Relaxed structures from a DFT study of interstitial P in TeO2 (P41212)

They can include metastable forms and reference structures, such as a clean host or a free molecule. Learned potentials proposed many of the starting structures, and made any amorphous part.

A periodic cell (O32PTe16, charge -1), relaxed in HSE06:
49
Lattice="-9.6885 0 0 0 -9.6885 0 -4.8443 -4.8443 7.7035" pbc="T T T"
Te -4.551 -4.776 0.033
Te -9.502 -4.739 0.048
Te -1.031 -9.336 0.144
P -8.21 -9.397 0.176
O -2.947 -6.13 0.488
O -8.067 -1.273 0.501
O -3.414 -1.288 0.623
O -8.233 -6.247 0.653
O -4.115 -8.432 1.445
O -8.895 -3.659 1.48
O -4.009 -3.748 1.531
Te -2.465 -7.193 1.958
Te -7.372 -2.387 2.016
Te -2.639 -2.271 1.997
Te -7.633 -7.291 2.118
O -5.965 -5.538 2.291
O -10.967 -10.255 2.434
O -6.138 -10.294 2.4
O -9.267 -8.247 2.408
O -10.785 -5.584 2.411
O -8.543 -11.322 3.239
O -3.618 -6.469 3.348
O -3.748 -11.385 3.39
O -8.248 -6.195 3.58
Te -4.92 -5.047 3.723
Te -9.826 -9.682 3.832
Te -5.036 -9.731 3.78
Te -9.788 -4.973 3.876
O -6.871 -3.437 3.909
O -11.516 -3.601 4.221
O -11.448 -8.5 4.374
O -6.603 -8.44 4.357
O -10.528 -10.942 5.185
O -5.679 -10.809 5.162
O -5.537 -6.091 5.162
O -10.397 -6.09 5.264
Te -7.154 -12.171 5.492
Te -11.892 -12.22 5.706
Te -6.996 -7.321 5.832
Te -11.898 -7.456 5.858
O -5.659 -13.049 6.208
O -8.282 -4.184 6.343
O -13.128 -9.123 6.402
O -8.253 -9.017 6.417
O -12.74 -4.483 6.36
O -10.602 -12.634 7.053
O -10.718 -8.025 7.19
O -5.832 -7.938 7.16
Te -9.569 -14.261 7.659

A periodic cell (O32PTe16, charge -2, net moment 1 μB), relaxed in HSE06:
49
Lattice="-9.6885 0 0 0 -9.6885 0 -4.8443 -4.8443 7.7035" pbc="T T T"
Te -9.527 -4.756 0.036
Te -4.544 -4.789 0.03
Te -1.059 -9.315 0.128
P -8.227 -9.406 0.18
O -2.956 -6.162 0.481
O -8.1 -1.275 0.515
O -8.265 -6.282 0.632
O -3.418 -1.323 0.629
O -4.125 -8.465 1.442
O -3.988 -3.78 1.538
O -8.91 -3.698 1.477
Te -2.447 -7.217 1.958
Te -7.348 -2.4 2.028
Te -2.618 -2.28 2.004
Te -7.626 -7.296 2.11
O -5.947 -5.531 2.282
O -10.963 -10.258 2.433
O -6.133 -10.319 2.42
O -9.247 -8.26 2.436
O -10.78 -5.61 2.406
O -8.557 -11.353 3.235
O -3.724 -11.384 3.395
O -3.611 -6.466 3.359
O -8.236 -6.173 3.552
Te -4.892 -5.037 3.708
Te -9.818 -9.697 3.841
Te -5.008 -9.697 3.777
Te -9.772 -4.953 3.864
O -6.843 -3.401 3.904
O -11.536 -3.616 4.218
O -11.424 -8.504 4.393
O -6.575 -8.392 4.35
O -10.536 -10.967 5.181
O -5.695 -10.77 5.156
O -10.387 -6.087 5.24
O -5.548 -6.039 5.162
Te -7.177 -12.128 5.484
Te -11.916 -12.231 5.702
Te -6.997 -7.287 5.832
Te -11.891 -7.448 5.875
O -5.669 -12.979 6.239
O -8.298 -4.18 6.349
O -13.126 -9.097 6.41
O -8.238 -9.021 6.42
O -12.765 -4.492 6.36
O -10.64 -12.656 7.052
O -10.698 -8.015 7.203
O -5.836 -7.895 7.157
Te -9.595 -14.295 7.654

A periodic cell (O32PTe16, charge +5), relaxed in HSE06:
49
Lattice="-9.6885 0 0 0 -9.6885 0 -4.8443 -4.8443 7.7035" pbc="T T T"
P -7.856 -9.313 0.106
Te -4.671 -4.792 0.113
Te -9.419 -4.617 0.057
Te -4.482 -9.776 0.233
O -3.115 -6.097 0.536
O -7.566 -1.1 0.474
O -7.93 -5.898 0.554
O -3.172 -1.446 0.723
O -8.579 -8.616 1.264
O -8.931 -3.378 1.399
O -4.141 -8.531 1.577
O -4.072 -3.769 1.607
Te -7.311 -6.945 1.968
Te -2.583 -7.042 2.051
Te -2.368 -2.479 2.078
Te -7.271 -2.338 2.051
O -10.932 -10.46 2.355
O -5.866 -10.414 2.449
O -11.024 -5.499 2.52
O -6.203 -5.269 2.492
O -8.387 -11.247 3.344
O -8.625 -6.635 3.27
O -3.866 -6.491 3.362
O -3.359 -11.525 3.626
Te -9.895 -9.774 3.731
Te -4.921 -4.803 3.746
Te -5.041 -9.528 3.851
Te -9.792 -5.092 3.885
O -6.566 -3.238 4.081
O -6.585 -8.346 4.222
O -11.44 -8.532 4.314
O -11.503 -3.748 4.386
O -10.493 -10.979 5.142
O -5.695 -10.599 5.296
O -10.256 -6.167 5.319
O -5.915 -5.602 5.274
Te -12.111 -12.012 5.368
Te -7.138 -11.859 5.511
Te -7.349 -7.64 5.829
Te -11.838 -7.479 5.838
O -8.334 -9.252 6.32
O -13.168 -9.02 6.302
O -13.625 -4.568 6.568
O -5.854 -12.632 6.729
O -7.966 -4.367 6.683
Te -5.931 -4.813 7.04
O -5.987 -7.864 7.056
O -10.637 -8.039 7.178
O -11.463 -13.367 7.358

A periodic cell (O32PTe16, charge +3), relaxed in HSE06:
49
Lattice="-9.6885 0 0 0 -9.6885 0 -4.8443 -4.8443 7.7035" pbc="T T T"
Te -4.73 -4.765 0.052
P -7.723 -9.49 0.367
O -3.163 -6.084 0.529
O -3.198 -1.378 0.548
O -7.913 -6.069 0.554
O -8.098 -1.339 0.667
O -8.605 -8.712 1.437
O -4.223 -8.53 1.502
O -4.185 -3.756 1.548
O -9.012 -3.667 1.487
Te -2.664 -7.061 2.039
Te -2.597 -2.311 2.04
Te -7.339 -7.042 2.051
Te -7.446 -2.441 2.138
O -11.079 -10.32 2.362
O -6.202 -10.451 2.474
O -11.092 -5.524 2.486
O -6.272 -5.308 2.57
O -8.696 -6.67 3.281
O -8.659 -11.439 3.41
O -3.755 -11.427 3.417
O -3.905 -6.461 3.351
Te -9.884 -9.749 3.655
Te -4.942 -4.764 3.73
Te -5.026 -9.791 3.758
Te -9.848 -5.036 3.803
O -11.422 -8.355 4.25
O -6.638 -3.318 4.203
O -6.617 -8.384 4.269
O -11.42 -3.585 4.261
O -10.554 -10.685 5.177
O -5.686 -10.682 5.296
O -10.366 -5.998 5.309
O -5.706 -5.625 5.341
Te -11.606 -12.181 5.745
Te -7.136 -11.982 5.689
Te -7.278 -7.65 5.848
Te -11.885 -7.449 5.82
O -8.343 -9.212 6.332
O -13.09 -9.056 6.344
O -7.775 -4.264 6.633
O -10.057 -12.722 6.652
O -13.435 -4.544 6.726
O -5.708 -12.643 6.816
O -10.642 -7.977 7.132
O -5.912 -7.977 7.072
Te -5.718 -4.843 7.108
Te -9.399 -14.382 7.662
Te -14.275 -9.583 7.699

A periodic cell (O32PTe16, charge -3), relaxed in HSE06:
49
Lattice="-9.6885 0 0 0 -9.6885 0 -4.8443 -4.8443 7.7035" pbc="T T T"
Te -4.519 -4.865 0.074
Te -9.265 -4.766 0.12
P -9.083 -9.435 0.233
Te -5.617 -9.227 0.337
O -8.683 -1.192 0.538
O -3.168 -6.289 0.578
O -7.66 -6.239 0.557
O -3.262 -1.594 0.63
O -8.882 -8.54 1.478
O -8.58 -3.73 1.542
O -4.007 -3.912 1.642
Te -7.319 -2.118 1.949
Te -7.123 -7.286 2.028
Te -2.523 -7.297 2.078
Te -2.588 -2.454 2.075
O -10.696 -5.456 2.278
O -11.097 -10.209 2.389
O -4.018 -8.33 2.354
O -5.742 -5.775 2.397
O -6.038 -10.173 2.598
O -8.611 -11.243 3.181
O -3.733 -11.456 3.394
O -8.374 -6.3 3.417
O -3.243 -6.195 3.564
O -6.656 -3.092 3.568
Te -9.949 -9.699 3.743
Te -9.681 -4.958 3.782
Te -4.753 -5.085 3.858
Te -4.835 -9.718 4.01
O -11.916 -3.717 4.284
O -11.404 -8.385 4.43
O -6.428 -8.461 4.511
O -10.565 -10.901 5.018
O -5.351 -6.175 5.244
O -10.289 -6.055 5.232
Te -7.305 -12.153 5.284
O -5.554 -10.822 5.323
Te -12.114 -12.181 5.636
O -8.162 -4.125 5.57
Te -11.691 -7.266 5.926
Te -6.919 -7.414 5.986
O -5.89 -12.977 6.239
O -10.595 -12.789 6.525
O -8.172 -9.126 6.48
O -12.995 -9 6.482
O -13.181 -13.796 6.69
O -10.532 -7.995 7.178
O -5.775 -8.077 7.327
Te -6.689 -14.318 7.479

A periodic cell (O32PTe16, charge +4, net moment 1 μB), relaxed in DD-RSH-CAM:
49
Lattice="-9.6885 0 0 0 -9.6885 0 -4.8443 -4.8443 7.7035" pbc="T T T"
Te -4.683 -4.652 0.042
Te -0.173 -9.783 0.241
Te -4.726 -9.512 0.169
O -8.208 -1.249 0.516
O -3.072 -1.037 0.544
O -3.106 -5.819 0.627
O -8.698 -8.472 1.137
O -8.766 -3.846 1.298
O -4.284 -8.262 1.433
O -4.097 -3.412 1.369
Te -2.497 -2.422 1.615
Te -7.474 -2.29 1.873
Te -2.614 -7.01 1.977
O -10.567 -9.998 2.118
O -10.75 -5.719 2.435
O -6.15 -10.385 2.475
Te -6.85 -6.895 2.453
O -5.976 -5.216 2.587
O -8.593 -11.436 3.241
O -3.181 -11.352 3.263
O -3.67 -6.377 3.366
O -8.277 -6.567 3.582
Te -9.619 -9.705 3.725
Te -9.787 -5.054 3.863
Te -5.195 -9.798 3.954
O -11.452 -3.785 4.122
Te -4.914 -4.933 4.15
O -11.249 -8.595 4.347
O -6.69 -8.756 4.611
O -6.606 -3.944 4.734
Te -12.035 -11.924 4.886
O -10.409 -10.986 4.861
O -5.438 -11.169 5.16
O -5.5 -6.323 5.206
O -10.354 -6.133 5.258
Te -11.853 -7.466 5.711
Te -7.182 -7.426 5.842
Te -7.139 -12.368 5.967
O -13.381 -8.961 6.167
O -8.507 -8.952 6.319
O -8.688 -13.618 6.418
O -13.53 -13.568 6.526
O -10.885 -8.022 7.197
O -6.141 -7.93 7.305
O -11.333 -12.938 7.47
O -6.206 -12.921 7.492
P -12.811 -12.714 7.588
O -13.049 -11.228 7.586
Te -14.397 -9.573 7.573

A periodic cell (O32PTe16, charge +3), relaxed in DD-RSH-CAM:
49
Lattice="-9.6885 0 0 0 -9.6885 0 -4.8443 -4.8443 7.7035" pbc="T T T"
Te -9.429 -4.654 0.06
Te -4.579 -4.55 0.056
Te -4.53 -9.571 0.2
O -8.169 -6.072 0.638
O -3.021 -5.855 0.579
P -8.122 -9.35 0.688
O -7.906 -1.192 0.747
O -3.011 -0.98 0.724
O -4.233 -8.249 1.429
O -8.897 -3.507 1.445
O -3.975 -3.361 1.358
Te -2.351 -2.277 1.896
O -8.529 -8.734 1.98
Te -2.537 -6.971 1.965
Te -7.206 -6.751 2.079
Te -7.358 -2.42 2.166
O -6.21 -5.139 2.261
O -10.818 -10.369 2.387
O -5.99 -10.482 2.533
O -10.84 -5.579 2.482
O -3.664 -6.39 3.317
O -8.418 -6.419 3.444
O -3.286 -11.524 3.527
O -8.473 -11.447 3.469
Te -4.942 -4.875 3.776
Te -9.854 -9.839 3.865
Te -9.81 -5.039 3.934
Te -5.216 -9.66 3.982
O -11.391 -8.583 4.391
O -6.768 -8.619 4.361
O -11.532 -3.858 4.376
O -6.671 -3.57 4.463
O -5.786 -6.223 4.717
O -10.609 -11.094 5.117
Te -12.218 -12.109 5.231
O -5.592 -10.899 5.307
O -10.32 -6.206 5.268
O -4.178 -4.416 5.648
Te -7.174 -7.389 5.749
Te -7.228 -12.099 5.772
Te -11.859 -7.463 5.804
O -8.364 -8.952 6.312
O -13.126 -9.042 6.386
O -8.465 -13.676 6.463
O -5.927 -7.812 7.032
Te -5.322 -4.758 7.078
O -6.018 -12.675 7.171
O -10.758 -7.929 7.223
O -11.896 -13.503 7.631

A periodic cell (O32PTe16, charge +2, net moment 1 μB), relaxed in DD-RSH-CAM:
49
Lattice="-9.6885 0 0 0 -9.6885 0 -4.8443 -4.8443 7.7035" pbc="T T T"
Te -4.487 -9.6 0.103
Te -9.404 -4.684 0.058
O -7.022 -8.771 0.195
O -3.09 -5.946 0.551
O -2.976 -1.006 0.555
O -8.115 -6.132 0.668
P -8.195 -9.396 0.829
O -8.099 -1.249 0.877
O -4.031 -3.44 1.326
O -4.194 -8.343 1.418
O -8.934 -3.622 1.517
Te -2.546 -7.029 1.931
Te -2.495 -2.208 1.979
O -8.668 -8.721 2.07
Te -7.212 -6.777 2.154
O -6.128 -5.197 2.244
Te -7.383 -2.445 2.262
O -10.873 -5.593 2.41
O -10.921 -10.341 2.484
O -6.147 -10.494 2.553
O -3.667 -11.324 3.267
O -3.664 -6.427 3.293
O -8.551 -11.49 3.532
O -8.442 -6.325 3.478
Te -4.86 -4.883 3.727
Te -9.873 -4.956 3.841
Te -9.888 -9.818 3.907
Te -5.057 -9.81 3.877
O -11.607 -3.567 4.054
O -6.627 -8.617 4.352
O -11.398 -8.481 4.374
O -6.658 -3.467 4.359
O -5.76 -6.103 4.757
O -10.508 -5.995 5.221
O -10.578 -10.97 5.253
O -5.528 -10.905 5.299
Te -12.015 -12.242 5.558
Te -7.179 -12.047 5.737
O -4.029 -4.405 5.675
Te -7.071 -7.505 5.763
Te -11.893 -7.438 5.826
O -8.26 -9.023 6.332
O -8.477 -13.615 6.385
O -12.982 -9.063 6.485
O -5.754 -7.892 6.997
Te -5.259 -4.782 7.026
O -5.995 -12.719 7.113
O -10.624 -7.85 7.111
Te -9.451 -9.419 7.702

A periodic cell (O32PTe16, charge +1), relaxed in DD-RSH-CAM:
49
Lattice="-9.6885 0 0 0 -9.6885 0 -4.8443 -4.8443 7.7035" pbc="T T T"
O -3.041 -5.962 0.407
O -3.034 -1.137 0.523
O -7.569 -5.633 0.551
O -7.967 -0.885 0.687
O -9.046 -8.031 0.927
O -4.125 -8.396 1.272
O -4.069 -3.577 1.307
O -8.994 -3.384 1.309
P -6.414 -6.195 1.372
Te -2.656 -7.072 1.853
Te -2.534 -2.278 1.882
Te -7.459 -2.185 1.91
Te -7.776 -8.15 2.406
O -10.968 -10.413 2.491
O -6.025 -10.399 2.516
O -10.99 -5.593 2.455
O -6.418 -5.368 2.741
O -3.872 -6.49 3.124
O -3.666 -11.507 3.304
O -8.517 -11.426 3.367
O -8.712 -6.913 3.47
Te -9.831 -5.157 3.817
Te -9.913 -9.936 3.924
Te -4.85 -9.95 3.859
Te -4.965 -4.887 3.903
O -6.409 -8.376 4.323
O -11.325 -3.756 4.324
O -11.409 -8.566 4.39
O -6.49 -3.602 4.37
O -10.407 -11.067 5.298
O -5.507 -10.916 5.284
O -10.402 -6.113 5.285
O -5.439 -6.001 5.282
Te -11.926 -12.395 5.721
Te -7.14 -12.242 5.728
Te -11.912 -7.433 5.767
Te -7.011 -7.363 5.754
O -13.346 -4.22 6.121
O -13.233 -8.952 6.245
O -8.274 -8.877 6.174
O -8.433 -4.113 6.208
O -10.914 -13.014 7.13
O -6.084 -12.88 7.096
O -5.916 -8.01 7.122
O -10.808 -7.948 7.152
Te -9.481 -14.394 7.627
Te -4.755 -14.319 7.557
Te -9.378 -9.469 7.559
Te -14.281 -9.432 7.675

A periodic cell (O32PTe16, net moment 1 μB), relaxed in DD-RSH-CAM:
49
Lattice="-9.6885 0 0 0 -9.6885 0 -4.8443 -4.8443 7.7035" pbc="T T T"
Te -4.586 -4.727 0.012
P -8.05 -9.496 0.093
Te -0.874 -9.191 0.333
O -7.96 -1.351 0.457
O -3.056 -6.034 0.594
O -3.256 -1.215 0.604
O -8.261 -6.226 0.655
O -4.143 -8.407 1.439
O -8.902 -3.642 1.428
O -4.105 -3.644 1.465
Te -2.599 -7.077 2.043
Te -7.384 -2.404 2.021
Te -2.674 -2.301 1.971
Te -7.683 -7.266 2.085
O -9.319 -8.327 2.185
O -6.165 -10.36 2.395
O -6.077 -5.55 2.376
O -10.957 -10.317 2.467
O -10.903 -5.575 2.481
O -8.547 -11.362 3.22
O -3.757 -11.386 3.339
O -3.73 -6.468 3.397
O -8.415 -6.338 3.546
Te -5.063 -9.782 3.749
Te -9.842 -9.71 3.819
Te -5.052 -5.019 3.778
Te -9.839 -4.985 3.879
O -6.806 -3.501 4.057
O -11.442 -3.584 4.21
O -11.383 -8.483 4.345
O -6.574 -8.456 4.349
O -5.677 -10.846 5.123
O -10.524 -10.906 5.161
O -5.676 -6.02 5.206
O -10.428 -6.059 5.269
Te -7.111 -12.188 5.574
Te -11.816 -12.235 5.684
Te -11.878 -7.468 5.821
Te -7.027 -7.39 5.81
O -12.688 -4.553 6.297
O -5.606 -12.924 6.418
O -13.075 -9.119 6.408
O -8.234 -9.054 6.429
O -8.147 -4.166 6.431
O -10.512 -12.692 6.944
O -10.677 -8.001 7.115
O -5.797 -7.916 7.09
Te -9.476 -14.264 7.664
Te -14.327 -9.538 7.702

A periodic cell (O32PTe16, charge -1), relaxed in DD-RSH-CAM:
49
Lattice="-9.6885 0 0 0 -9.6885 0 -4.8443 -4.8443 7.7035" pbc="T T T"
Te -9.462 -4.725 0.05
Te -4.523 -4.733 0.049
Te -1.016 -9.323 0.13
P -8.202 -9.402 0.179
O -8.047 -1.253 0.53
O -2.966 -6.063 0.552
O -8.277 -6.251 0.697
O -3.418 -1.228 0.655
O -4.123 -8.374 1.402
O -8.885 -3.651 1.47
O -4.019 -3.69 1.521
Te -2.493 -7.156 1.969
Te -7.397 -2.377 2.03
Te -2.667 -2.232 1.995
Te -7.679 -7.306 2.122
O -5.948 -5.518 2.296
O -6.16 -10.306 2.435
O -10.993 -10.238 2.443
O -9.265 -8.278 2.418
O -10.801 -5.615 2.438
O -8.575 -11.308 3.206
O -3.612 -6.435 3.335
O -3.759 -11.369 3.377
O -8.287 -6.199 3.558
Te -4.925 -5.057 3.719
Te -5.066 -9.754 3.794
Te -9.862 -9.702 3.83
Te -9.813 -5.001 3.879
O -6.901 -3.418 3.908
O -11.532 -3.657 4.237
O -11.427 -8.507 4.396
O -6.597 -8.484 4.393
O -10.582 -10.984 5.107
O -5.676 -10.855 5.145
O -5.553 -6.13 5.102
O -10.415 -6.115 5.244
Te -7.137 -12.194 5.493
Te -11.889 -12.255 5.684
Te -6.955 -7.347 5.836
Te -11.862 -7.472 5.865
O -5.669 -13.115 6.16
O -12.718 -4.486 6.388
O -8.282 -4.165 6.351
O -13.051 -9.14 6.465
O -8.198 -8.992 6.477
O -10.59 -12.65 6.996
O -5.745 -7.938 7.097
O -10.66 -8.011 7.157
Te -9.556 -14.225 7.655

A periodic cell (O32PTe16, charge -2, net moment 1 μB), relaxed in DD-RSH-CAM:
49
Lattice="-9.6885 0 0 0 -9.6885 0 -4.8443 -4.8443 7.7035" pbc="T T T"
Te -1.026 -9.281 0.104
Te -9.463 -4.721 0.055
Te -4.48 -4.697 0.065
P -8.216 -9.407 0.175
O -2.911 -6.017 0.574
O -8.113 -1.234 0.558
O -8.335 -6.31 0.708
O -3.429 -1.199 0.711
O -4.108 -8.284 1.263
O -9.091 -3.722 1.546
O -3.992 -3.68 1.55
Te -2.495 -7.164 1.966
Te -2.624 -2.182 2.032
Te -7.673 -7.323 2.12
Te -7.367 -2.351 2.075
O -5.928 -5.492 2.254
O -10.996 -10.193 2.434
O -9.232 -8.324 2.445
O -6.198 -10.549 2.5
O -10.808 -5.689 2.455
O -8.642 -11.33 3.223
O -3.632 -6.449 3.329
O -3.68 -11.331 3.44
O -8.279 -6.195 3.541
Te -4.908 -5.049 3.685
Te -9.846 -9.742 3.846
Te -5.022 -9.652 3.825
Te -9.808 -5 3.856
O -6.913 -3.362 3.865
O -11.599 -3.703 4.203
O -6.616 -8.441 4.359
O -11.429 -8.531 4.452
O -10.619 -11.048 5.037
O -5.803 -10.831 5.115
O -5.59 -6.085 5.06
O -10.408 -6.106 5.226
Te -7.158 -12.145 5.467
Te -11.942 -12.29 5.644
Te -6.948 -7.333 5.835
Te -11.823 -7.493 5.923
O -5.705 -13.109 6.121
O -8.328 -4.264 6.296
O -12.759 -4.511 6.374
O -8.099 -8.983 6.519
O -12.844 -9.104 6.707
O -10.63 -12.688 6.931
O -5.641 -7.907 6.997
O -10.503 -7.937 7.145
Te -9.573 -14.245 7.623

A periodic cell (O32PTe16, charge +5), relaxed in DD-RSH-CAM:
49
Lattice="-9.6885 0 0 0 -9.6885 0 -4.8443 -4.8443 7.7035" pbc="T T T"
P -7.845 -9.284 0.114
Te -4.653 -4.776 0.125
Te -9.393 -4.585 0.058
Te -4.441 -9.763 0.226
O -7.554 -1.052 0.511
O -3.124 -6.073 0.566
O -7.941 -5.851 0.586
O -3.187 -1.425 0.762
O -8.549 -8.568 1.251
O -8.904 -3.319 1.343
O -4.124 -8.516 1.534
O -4.056 -3.747 1.575
Te -7.323 -6.915 1.962
Te -7.289 -2.294 2.03
Te -2.615 -7.018 2.061
Te -2.371 -2.468 2.064
O -10.944 -10.487 2.37
O -5.889 -10.397 2.477
O -11.044 -5.526 2.546
O -6.225 -5.269 2.527
O -8.633 -6.613 3.236
O -8.396 -11.235 3.31
O -3.901 -6.46 3.334
O -3.322 -11.568 3.618
Te -9.922 -9.806 3.736
Te -4.952 -4.802 3.754
Te -5.095 -9.52 3.867
Te -9.813 -5.126 3.886
O -6.56 -3.247 4.096
O -6.605 -8.365 4.257
O -11.436 -8.592 4.354
O -11.485 -3.805 4.421
O -10.496 -11.034 5.093
Te -12.099 -12.052 5.335
O -5.704 -10.615 5.278
O -10.255 -6.235 5.274
O -5.898 -5.582 5.278
Te -7.115 -11.885 5.505
Te -7.363 -7.657 5.843
Te -11.814 -7.508 5.833
O -13.163 -8.999 6.32
O -8.318 -9.238 6.359
O -13.628 -4.569 6.604
O -5.857 -12.655 6.709
O -7.937 -4.392 6.688
O -5.992 -7.867 7.029
Te -5.903 -4.814 7.032
O -10.622 -8.059 7.153
O -11.48 -13.359 7.344

A periodic cell (O32PTe16, charge +3), relaxed in DD-RSH-CAM:
49
Lattice="-9.6885 0 0 0 -9.6885 0 -4.8443 -4.8443 7.7035" pbc="T T T"
Te -9.415 -4.708 0
Te -4.717 -4.748 0.059
P -7.732 -9.459 0.337
O -7.936 -6.018 0.599
O -3.18 -6.05 0.565
O -3.193 -1.355 0.575
O -8.068 -1.291 0.684
O -8.577 -8.666 1.396
O -9.009 -3.606 1.445
O -4.183 -8.518 1.464
O -4.198 -3.726 1.518
Te -2.693 -7.033 2.045
Te -7.364 -7.018 2.051
Te -7.475 -2.404 2.129
Te -2.631 -2.292 2.054
O -11.107 -10.354 2.403
O -6.234 -10.439 2.493
O -11.113 -5.528 2.515
O -6.296 -5.317 2.609
O -8.715 -6.661 3.258
O -3.931 -6.432 3.326
O -8.675 -11.421 3.378
O -3.804 -11.407 3.381
Te -9.918 -9.771 3.666
Te -4.977 -4.767 3.741
Te -5.056 -9.805 3.753
Te -9.867 -5.063 3.806
O -6.628 -3.325 4.211
O -11.413 -8.414 4.29
O -6.634 -8.432 4.294
O -11.397 -3.611 4.314
O -10.534 -10.725 5.167
O -5.676 -10.713 5.271
O -10.381 -6.045 5.273
O -5.716 -5.609 5.335
Te -7.097 -11.996 5.679
Te -11.525 -12.219 5.784
Te -7.28 -7.69 5.85
Te -11.862 -7.476 5.819
O -8.327 -9.213 6.366
O -13.07 -9.039 6.38
O -9.965 -12.74 6.63
O -7.756 -4.281 6.626
O -13.471 -4.563 6.727
O -5.708 -12.672 6.798
O -5.901 -7.997 7.034
O -10.614 -7.996 7.095
Te -5.715 -4.849 7.089
Te -9.342 -14.375 7.654

A periodic cell (O32PTe16, charge -3), relaxed in DD-RSH-CAM:
49
Lattice="-9.6885 0 0 0 -9.6885 0 -4.8443 -4.8443 7.7035" pbc="T T T"
Te -4.467 -4.86 0.092
Te -9.227 -4.735 0.141
P -9.067 -9.379 0.252
Te -5.606 -9.148 0.324
O -3.183 -6.292 0.646
O -7.667 -6.179 0.618
O -3.246 -1.623 0.605
O -8.673 -1.114 0.586
O -8.88 -8.462 1.459
O -8.606 -3.679 1.551
O -4.002 -3.911 1.65
Te -7.134 -7.251 2.042
Te -7.355 -2.092 1.962
Te -2.554 -7.313 2.108
Te -2.627 -2.444 2.072
O -10.648 -5.503 2.298
O -11.12 -10.205 2.374
O -4.031 -8.334 2.39
O -5.718 -5.807 2.405
O -6.074 -10.164 2.601
O -8.637 -11.203 3.171
O -3.775 -11.437 3.343
O -8.306 -6.215 3.416
O -3.236 -6.17 3.544
O -6.727 -3.074 3.556
Te -9.994 -9.732 3.731
Te -9.68 -4.976 3.783
Te -4.759 -5.124 3.858
Te -4.892 -9.752 4.002
O -12.002 -3.718 4.292
O -11.428 -8.413 4.438
O -6.429 -8.508 4.548
O -10.628 -10.939 4.954
O -5.343 -6.235 5.212
O -10.295 -6.107 5.17
Te -7.311 -12.184 5.284
O -5.607 -10.887 5.261
Te -12.144 -12.195 5.628
O -8.153 -4.14 5.581
Te -11.647 -7.305 5.924
Te -6.875 -7.444 6.001
O -5.9 -13.022 6.191
O -10.625 -12.795 6.481
O -12.928 -9.004 6.543
O -8.062 -9.141 6.578
O -13.185 -13.751 6.713
O -10.438 -8.027 7.097
O -5.687 -8.058 7.294
Te -6.656 -14.318 7.463

A periodic cell (O32PTe16, charge +5), relaxed in HSE06:
49
Lattice="-9.6885 0 0 0 -9.6885 0 -4.8443 -4.8443 7.7035" pbc="T T T"
O -8.127 -6.458 0.141
Te -4.792 -9.58 0.177
Te -0.227 -0.18 0.188
O -8.199 -1.354 0.412
O -3.122 -5.918 0.533
O -3.067 -1.162 0.491
O -8.691 -8.629 1.173
O -8.82 -3.878 1.333
O -4.089 -3.524 1.434
O -4.301 -8.351 1.474
Te -2.5 -2.468 1.703
Te -7.523 -2.413 1.816
Te -2.612 -7.018 1.986
O -10.654 -10.087 2.142
O -6.001 -10.371 2.417
O -10.884 -5.58 2.394
Te -6.989 -7.123 2.592
O -6.102 -5.458 2.707
O -8.591 -11.465 3.212
O -3.262 -11.318 3.333
O -3.716 -6.43 3.404
O -8.516 -6.639 3.492
Te -9.613 -9.708 3.679
Te -4.971 -9.783 3.833
Te -9.835 -4.993 3.826
Te -4.91 -4.888 4.122
O -11.511 -3.677 4.114
O -6.541 -8.177 4.248
O -11.22 -8.541 4.304
O -6.613 -3.827 4.645
Te -12.017 -11.841 5.004
O -10.353 -10.935 4.964
O -5.489 -10.843 5.242
O -10.414 -6.023 5.272
O -5.406 -6.091 5.456
Te -11.843 -7.435 5.713
Te -7.164 -7.249 5.902
Te -7.238 -12.398 6.002
O -13.185 -9.087 6.213
O -8.356 -8.901 6.235
O -8.712 -13.668 6.393
O -13.568 -13.552 6.514
O -10.763 -7.93 7.184
O -6.031 -7.95 7.221
O -11.314 -13.036 7.455
O -6.242 -12.98 7.507
Te -14.392 -9.618 7.515
P -12.806 -12.803 7.639
Te -9.472 -9.477 7.643

A periodic cell (O32PTe16, charge +3), relaxed in HSE06:
49
Lattice="-9.6885 0 0 0 -9.6885 0 -4.8443 -4.8443 7.7035" pbc="T T T"
Te -9.451 -4.681 0.066
Te -4.625 -4.58 0.054
Te -4.573 -9.584 0.193
O -3.025 -5.885 0.548
O -8.161 -6.111 0.616
P -8.115 -9.357 0.681
O -7.897 -1.213 0.718
O -3.007 -0.995 0.685
O -4.006 -3.388 1.38
O -4.263 -8.265 1.455
O -8.909 -3.531 1.476
Te -2.356 -2.291 1.896
O -8.505 -8.748 2.001
Te -2.521 -7.002 1.956
Te -7.183 -6.759 2.091
O -6.194 -5.113 2.229
Te -7.328 -2.446 2.171
O -10.796 -10.362 2.361
O -5.942 -10.485 2.506
O -10.82 -5.569 2.452
O -3.632 -6.413 3.344
O -3.32 -11.466 3.531
O -8.444 -11.447 3.496
O -8.406 -6.428 3.475
Te -4.91 -4.865 3.787
Te -9.827 -9.811 3.852
Te -9.802 -5.005 3.932
Te -5.161 -9.65 3.972
O -11.556 -3.818 4.327
O -6.768 -8.637 4.355
O -11.406 -8.544 4.354
O -6.669 -3.576 4.452
O -5.771 -6.228 4.728
O -10.592 -11.058 5.154
Te -12.229 -12.071 5.25
O -5.541 -10.902 5.317
O -10.324 -6.159 5.302
O -4.141 -4.418 5.674
Te -7.233 -12.073 5.768
Te -11.889 -7.441 5.8
Te -7.201 -7.399 5.752
O -8.414 -8.98 6.278
O -8.516 -13.656 6.439
O -13.158 -9.056 6.355
O -5.968 -7.813 7.088
Te -5.33 -4.773 7.094
O -6.022 -12.673 7.198
O -10.797 -7.917 7.251
O -11.872 -13.493 7.627
